Crystal record: CuCo2Ni (R-3m)

This crystal was modelled from FeCo2Ni (R-3m; itself made from Fe by substitution) by replacing Fe by Cu.

Structure relaxed by PBE in the program VASP. Relaxed separately: the machine-learned potential PET-OMat-S.

Computing times, on virtual CPUs of a shared server
Method | k-points | One run
PBE (VASP) | 16×16×16 | 4.1 min on 4 CPUs
PET-OMat-S | n/a | under 1 s on 1 CPU
One run is the wall time to compute the 4-atom cell from scratch, at fixed geometry with those k-points, plus any analysis of its bands, orbitals and charges, which differs between methods.

The plasma energy is the unscreened one, from the bands' slopes on the Fermi surface, which was sampled on a fine grid of its own, and not on the k-mesh. It is not the plasmon's energy, which is shifted by transitions between bands. Among metals that have been measured, Drude fits to optical data mostly come within 10% of such values for simple and noble metals. They are up to about 40% lower for transition metals and their compounds, and lower still for strongly correlated ones. The mean over directions is a root mean square. Bulk CuCo2Ni was computed with parallel spins. At its relaxed geometry under PBE, one antiparallel start ends about 160 meV per magnetic atom higher, and no other order was tried.

Property | Method and value
Formation energy (eV/atom) | PBE gives 0.071, PET-OMat-S gives 0.073
Spin moment per atom (μB) | PBE gives 0.97
Volume per atom (Å³) | PBE gives 11.15, PET-OMat-S gives 11.06
Drude plasma energy (mean over directions), in eV | PBE gives 6.29

It has no band gap in PBE, and the states at the Fermi level are mainly Co d and Ni d.

At 0 K, PET-OMat-S finds no imaginary vibration in a supercell of 64 atoms. In PBE it is unstable against its elements.

data_CuCo2Ni
_symmetry_space_group_name_H-M 'R-3m'
_symmetry_Int_Tables_number 166
_cell_length_a 2.49
_cell_length_b 2.49
_cell_length_c 24.926
_cell_angle_alpha 90
_cell_angle_beta 90
_cell_angle_gamma 120
loop_
_atom_site_label
_atom_site_fract_x
_atom_site_fract_y
_atom_site_fract_z
Cu1 0 0 0.5
Co1 0 0 0.2521
Ni1 0 0 0